Relaxed structures: CaSiO3

In CaSiO3, one O atom in 24 was replaced by H, S or Se. All runs used one cell of 40 atoms, in which the atoms and the lattice relaxed.

H substituting for O in CaSiO3 (Pm-3m), 1 in 24, spin-polarized, relaxed in HSE06:
{"group": "P4/mmm", "cell": {"a": 7.177, "c": 7.144}, "sites": [["Ca", "4j", 0.2506, 0.2506, 0], ["Ca", "4k", 0.2532, 0.2532, 0.5], ["H", "1a", 0, 0, 0], ["O", "1b", 0, 0, 0.5], ["O", "1c", 0.5, 0.5, 0], ["O", "1d", 0.5, 0.5, 0.5], ["O", "2e", 0, 0.5, 0.5], ["O", "2f", 0, 0.5, 0], ["O", "8s", 0, 0.2531, 0.2494], ["O", "8t", 0.2511, 0.5, 0.2499], ["Si", "2g", 0, 0, 0.2574], ["Si", "2h", 0.5, 0.5, 0.2491], ["Si", "4i", 0, 0.5, 0.25]]}

H substituting for O in CaSiO3 (Pm-3m), 1 in 24, spin-polarized, relaxed in PBEsol:
{"group": "P4/mmm", "cell": {"a": 7.19, "c": 7.146}, "sites": [["Ca", "4j", 0.2512, 0.2512, 0], ["Ca", "4k", 0.2531, 0.2531, 0.5], ["H", "1a", 0, 0, 0], ["O", "1b", 0, 0, 0.5], ["O", "1c", 0.5, 0.5, 0], ["O", "1d", 0.5, 0.5, 0.5], ["O", "2e", 0, 0.5, 0.5], ["O", "2f", 0, 0.5, 0], ["O", "8s", 0, 0.2527, 0.248], ["O", "8t", 0.2511, 0.5, 0.25], ["Si", "2g", 0, 0, 0.2564], ["Si", "2h", 0.5, 0.5, 0.2493], ["Si", "4i", 0, 0.5, 0.2495]]}

H substituting for O in CaSiO3 (Pm-3m), 1 in 24, spin-polarized, relaxed in r2SCAN:
{"group": "P4/mmm", "cell": {"a": 7.184, "c": 7.151}, "sites": [["Ca", "4j", 0.2505, 0.2505, 0], ["Ca", "4k", 0.2531, 0.2531, 0.5], ["H", "1a", 0, 0, 0], ["O", "1b", 0, 0, 0.5], ["O", "1c", 0.5, 0.5, 0], ["O", "1d", 0.5, 0.5, 0.5], ["O", "2e", 0, 0.5, 0.5], ["O", "2f", 0, 0.5, 0], ["O", "8s", 0, 0.253, 0.2494], ["O", "8t", 0.251, 0.5, 0.2499], ["Si", "2g", 0, 0, 0.2574], ["Si", "2h", 0.5, 0.5, 0.2491], ["Si", "4i", 0, 0.5, 0.25]]}

S substituting for O in CaSiO3 (Pm-3m), 1 in 24, relaxed in HSE06:
{"group": "P4/mmm", "cell": {"a": 7.107, "c": 7.523}, "sites": [["Ca", "4j", 0.2615, 0.2615, 0], ["Ca", "4k", 0.2533, 0.2533, 0.5], ["O", "1b", 0, 0, 0.5], ["O", "1c", 0.5, 0.5, 0], ["O", "1d", 0.5, 0.5, 0.5], ["O", "2e", 0, 0.5, 0.5], ["O", "2f", 0, 0.5, 0], ["O", "8s", 0, 0.2531, 0.2695], ["O", "8t", 0.2517, 0.5, 0.2499], ["S", "1a", 0, 0, 0], ["Si", "2g", 0, 0, 0.2784], ["Si", "2h", 0.5, 0.5, 0.2539], ["Si", "4i", 0, 0.5, 0.2583]]}

S substituting for O in CaSiO3 (Pm-3m), 1 in 24, relaxed in PBEsol:
{"group": "P4/mmm", "cell": {"a": 7.116, "c": 7.519}, "sites": [["Ca", "4j", 0.2613, 0.2613, 0], ["Ca", "4k", 0.2532, 0.2532, 0.5], ["O", "1b", 0, 0, 0.5], ["O", "1c", 0.5, 0.5, 0], ["O", "1d", 0.5, 0.5, 0.5], ["O", "2e", 0, 0.5, 0.5], ["O", "2f", 0, 0.5, 0], ["O", "8s", 0, 0.2529, 0.2696], ["O", "8t", 0.2516, 0.5, 0.2493], ["S", "1a", 0, 0, 0], ["Si", "2g", 0, 0, 0.278], ["Si", "2h", 0.5, 0.5, 0.2534], ["Si", "4i", 0, 0.5, 0.2576]]}

S substituting for O in CaSiO3 (Pm-3m), 1 in 24, relaxed in r2SCAN:
{"group": "P4/mmm", "cell": {"a": 7.116, "c": 7.527}, "sites": [["Ca", "4j", 0.2614, 0.2614, 0], ["Ca", "4k", 0.2533, 0.2533, 0.5], ["O", "1b", 0, 0, 0.5], ["O", "1c", 0.5, 0.5, 0], ["O", "1d", 0.5, 0.5, 0.5], ["O", "2e", 0, 0.5, 0.5], ["O", "2f", 0, 0.5, 0], ["O", "8s", 0, 0.2531, 0.2696], ["O", "8t", 0.2517, 0.5, 0.2498], ["S", "1a", 0, 0, 0], ["Si", "2g", 0, 0, 0.2783], ["Si", "2h", 0.5, 0.5, 0.2539], ["Si", "4i", 0, 0.5, 0.2583]]}

Se substituting for O in CaSiO3 (Pm-3m), 1 in 24, relaxed in HSE06:
{"group": "P4/mmm", "cell": {"a": 7.102, "c": 7.66}, "sites": [["Ca", "4j", 0.2666, 0.2666, 0], ["Ca", "4k", 0.2528, 0.2528, 0.5], ["O", "1b", 0, 0, 0.5], ["O", "1c", 0.5, 0.5, 0], ["O", "1d", 0.5, 0.5, 0.5], ["O", "2e", 0, 0.5, 0.5], ["O", "2f", 0, 0.5, 0], ["O", "8s", 0, 0.2537, 0.2751], ["O", "8t", 0.2522, 0.5, 0.2509], ["Se", "1a", 0, 0, 0], ["Si", "2g", 0, 0, 0.284], ["Si", "2h", 0.5, 0.5, 0.258], ["Si", "4i", 0, 0.5, 0.262]]}

Se substituting for O in CaSiO3 (Pm-3m), 1 in 24, relaxed in PBEsol:
{"group": "P4/mmm", "cell": {"a": 7.113, "c": 7.651}, "sites": [["Ca", "4j", 0.2664, 0.2664, 0], ["Ca", "4k", 0.2527, 0.2527, 0.5], ["O", "1b", 0, 0, 0.5], ["O", "1c", 0.5, 0.5, 0], ["O", "1d", 0.5, 0.5, 0.5], ["O", "2e", 0, 0.5, 0.5], ["O", "2f", 0, 0.5, 0], ["O", "8s", 0, 0.2535, 0.2752], ["O", "8t", 0.252, 0.5, 0.2499], ["Se", "1a", 0, 0, 0], ["Si", "2g", 0, 0, 0.2837], ["Si", "2h", 0.5, 0.5, 0.257], ["Si", "4i", 0, 0.5, 0.2609]]}

Se substituting for O in CaSiO3 (Pm-3m), 1 in 24, relaxed in r2SCAN:
{"group": "P4/mmm", "cell": {"a": 7.112, "c": 7.663}, "sites": [["Ca", "4j", 0.2664, 0.2664, 0], ["Ca", "4k", 0.2529, 0.2529, 0.5], ["O", "1b", 0, 0, 0.5], ["O", "1c", 0.5, 0.5, 0], ["O", "1d", 0.5, 0.5, 0.5], ["O", "2e", 0, 0.5, 0.5], ["O", "2f", 0, 0.5, 0], ["O", "8s", 0, 0.2537, 0.2752], ["O", "8t", 0.2521, 0.5, 0.2508], ["Se", "1a", 0, 0, 0], ["Si", "2g", 0, 0, 0.2839], ["Si", "2h", 0.5, 0.5, 0.2579], ["Si", "4i", 0, 0.5, 0.2619]]}
